Mg3PdGa3Pb2 (P-62m)

This crystal was derived from Mg3PdGa3Ge2 (P-62m) by replacing Ge by Pb.

Method
VASP relaxed the cell in PBEsol, with PBE PAW potentials (Mg, Ga_d, Pd, Pb_d), a 500 eV cutoff, Gaussian smearing of 0.1 eV. A copy was also relaxed with LDA (GPAW) and BEEF-vdW (VASP).

Computing times, on virtual CPUs of a shared Intel Xeon server
Method | k-points | One run
PBEsol (VASP) | 5×5×8 | not given
LDA (GPAW) | 5×5×8 | 2.3 min on 2 CPUs
BEEF-vdW (VASP) | 5×5×8 | not given
HSE06 (VASP) | 6×6×8 | not given
One run is the wall time to compute the 9-atom cell from scratch, at fixed geometry with those k-points, plus any analysis of its bands, orbitals and charges, which differs between methods. HSE06 (VASP) takes its exact exchange from every second k-point along each axis.

The cell's proportions changed by 33% as it relaxed. A machine-learned potential finds that this structure, once disturbed, distorts and gains at least 20 meV per atom. BEEF-vdW is a GGA with nonlocal correlation for dispersion forces, fitted with surface chemistry in mind. The density of states is a broadened average over interpolated bands, and can be 20% or more from the value at the Fermi level itself.

Structure
The crystal is hexagonal, P-62m (No. 189), with a = 7.891 Å, c = 3.525 Å. Its sites are Mg 3f (0, 0.3493, 0); Ga 3g (0, 0.7592, 1/2); Pb 2d (1/3, 2/3, 1/2); Pd 1a (0, 0, 0).

Properties
Method | Formation energy (eV/atom) | Volume per atom (Å³) | Density of states at E_F (states/eV per atom) | Highest phonon at Γ (cm⁻¹)
PBEsol | −0.196 | 21.12 | 0.34 | 207
LDA | −0.228 | 20.46 | 0.34 | n/a
BEEF-vdW | −0.144 | 22.93 | 0.36 | n/a

It has no band gap in PBEsol. It has none in HSE06 either. r2SCAN in the program VASP has no result, as it relaxes the crystal to another structure. The machine-learned potential SevenNet-0 has no result, as it relaxes the crystal to another structure.

Stability
At 0 K, PBEsol finds it unstable against strain.